Relaxed structures: Nb2RuPt

Films of Nb2RuPt with (110) faces were cut to different thicknesses. Each has the bulk's composition, and bare surfaces. The in-plane lattice was held at the bulk's, and all atoms relaxed.

The (110) surface of Nb2RuPt (P4/mmm), 4.0 Å film, relaxed in r2SCAN (VASP):
8
Lattice="7.7172 0 0 0 4.0743 0 0 0 15.0151" pbc="T T F"
Ru 0 0 6.511
Pt 3.859 0 6.628
Nb 1.743 2.037 6.583
Nb 5.974 2.037 6.583
Nb 1.743 0 8.432
Nb 5.974 0 8.432
Pt 3.859 2.037 8.388
Ru 0 2.037 8.504

The (110) surface of Nb2RuPt (P4/mmm), 4.0 Å film, relaxed in PBEsol (VASP):
8
Lattice="7.7096 0 0 0 4.0309 0 0 0 15.0151" pbc="T T F"
Ru 0 0 6.523
Pt 3.855 0 6.64
Nb 1.75 2.015 6.581
Nb 5.96 2.015 6.581
Nb 1.75 0 8.434
Nb 5.96 0 8.434
Pt 3.855 2.015 8.375
Ru 0 2.015 8.492

The (110) surface of Nb2RuPt (P4/mmm), 6.0 Å film, relaxed in r2SCAN (VASP):
12
Lattice="7.7172 0 0 0 4.0743 0 0 0 17.0301" pbc="T T F"
Ru 0 0 6.51
Nb 1.669 2.037 6.503
Nb 6.049 2.037 6.503
Pt 3.859 0 6.603
Nb 1.911 0 8.515
Nb 5.806 0 8.515
Ru 0 2.037 8.515
Pt 3.859 2.037 8.515
Pt 3.859 0 10.427
Ru 0 0 10.521
Nb 1.669 2.037 10.527
Nb 6.049 2.037 10.527

The (110) surface of Nb2RuPt (P4/mmm), 6.0 Å film, relaxed in PBEsol (VASP):
12
Lattice="7.7096 0 0 0 4.0309 0 0 0 17.0301" pbc="T T F"
Ru 0 0 6.528
Nb 1.681 2.015 6.53
Nb 6.029 2.015 6.53
Pt 3.855 0 6.619
Nb 1.91 0 8.515
Nb 5.8 0 8.515
Ru 0 2.015 8.515
Pt 3.855 2.015 8.515
Pt 3.855 0 10.411
Ru 0 0 10.502
Nb 1.681 2.015 10.5
Nb 6.029 2.015 10.5

The (110) surface of Nb2RuPt (P4/mmm), 8.1 Å film, relaxed in r2SCAN (VASP):
16
Lattice="7.7172 0 0 0 4.0743 0 0 0 19.0452" pbc="T T F"
Ru 0 0 6.474
Nb 1.642 2.037 6.481
Nb 6.075 2.037 6.481
Pt 3.859 0 6.648
Nb 1.87 0 8.516
Nb 5.847 0 8.516
Ru 0 2.037 8.483
Pt 3.859 2.037 8.504
Pt 3.859 0 10.541
Nb 1.87 2.037 10.529
Nb 5.847 2.037 10.529
Ru 0 0 10.562
Pt 3.859 2.037 12.397
Nb 1.642 0 12.564
Nb 6.075 0 12.564
Ru 0 2.037 12.571

The (110) surface of Nb2RuPt (P4/mmm), 8.1 Å film, relaxed in PBEsol (VASP):
16
Lattice="7.7096 0 0 0 4.0309 0 0 0 19.0452" pbc="T T F"
Ru 0 0 6.517
Nb 1.661 2.015 6.548
Nb 6.049 2.015 6.548
Pt 3.855 0 6.651
Nb 1.887 0 8.535
Nb 5.823 0 8.535
Ru 0 2.015 8.521
Pt 3.855 2.015 8.496
Ru 0 0 10.525
Pt 3.855 0 10.549
Nb 1.887 2.015 10.51
Nb 5.823 2.015 10.51
Pt 3.855 2.015 12.394
Nb 1.661 0 12.497
Nb 6.049 0 12.497
Ru 0 2.015 12.528
